Computed properties of SrScAgTe3 (C2/m)

This crystal was built from SrScAgTe3 (P21/m) by relaxing it anew from a structure of space group C2/m.

r2SCAN: meta-GGA DFT (VASP), gave the structure
HSE06: hybrid DFT (VASP), at the r2SCAN geometry
PBEsol: plane-wave DFT (VASP), relaxed for itself

Computing times, on virtual CPUs of a shared Intel Xeon server
Method | k-points | One run
r2SCAN (VASP) | 6×3×6 | 4.3 min on 8 CPUs
PBEsol (VASP) | 6×3×6 | 5.4 min on 2 CPUs
rSCAN (VASP) | 6×3×6 | 7 min on 6 CPUs
PBE0 (VASP) | 4×2×4 | 37 min on 16 CPUs
HSE06 (VASP) | 4×2×4 | 31 min on 16 CPUs
One run is the wall time to compute the 12-atom cell from scratch, at fixed geometry with those k-points, plus any analysis of its bands, orbitals and charges, which differs between methods. Semilocal runs correct the energies, forces and stresses of PBE0 (VASP) and HSE06 (VASP) for a coarse k-mesh, and a single run's time leaves them out.

Spin-orbit coupling is left out of the properties listed below, though the crystal holds Te. The HSE06 k-mesh is coarse, which can put its gap about 0.05 eV off.

Property | r2SCAN | HSE06 | PBEsol
Band gap (eV) | 0.48 | 0.91 | 0.15
Formation energy (eV/atom) | −1.271 | n/a | −1.069
Volume per atom (Å³) | 30.27 | n/a | 28.77
Bulk modulus (GPa) | 44 | n/a | 46
Harmonic-mean electron mass (m_e) | 0.472 | n/a | n/a
Harmonic-mean hole mass (m_e) | 0.31 | n/a | n/a

In r2SCAN the gap is indirect; the valence edge is mainly Te p and Ag d; the conduction edge is mainly Sc d. PBE0 typically makes a semiconductor's gap 0.5 eV too wide. The hybrid PBE0 in the program VASP disagrees on the band gap, giving 1.57 eV.

At 0 K, PBEsol finds no imaginary vibration at the zone centre. In r2SCAN another structure, of space group P21/m, lies 48 meV/atom lower.

The crystal is monoclinic (C2/m). Its primitive cell in fractional coordinates:
a, b, c = 4.316, 8.97, 9.839 Å; α, β, γ = 101.9°, 102.67°, 90°
Sc 0.3351 0.4147 0.6701
Sc 0.6649 0.5853 0.3299
Sr 0.3689 0.9283 0.7378
Sr 0.6311 0.0717 0.2622
Ag 0.0357 0.7108 0.0715
Ag 0.9643 0.2892 0.9285
Te 0 0 0
Te 0.5 0.5 0
Te 0.1759 0.3678 0.3517
Te 0.8241 0.6322 0.6483
Te 0.1845 0.8183 0.3691
Te 0.8155 0.1817 0.6309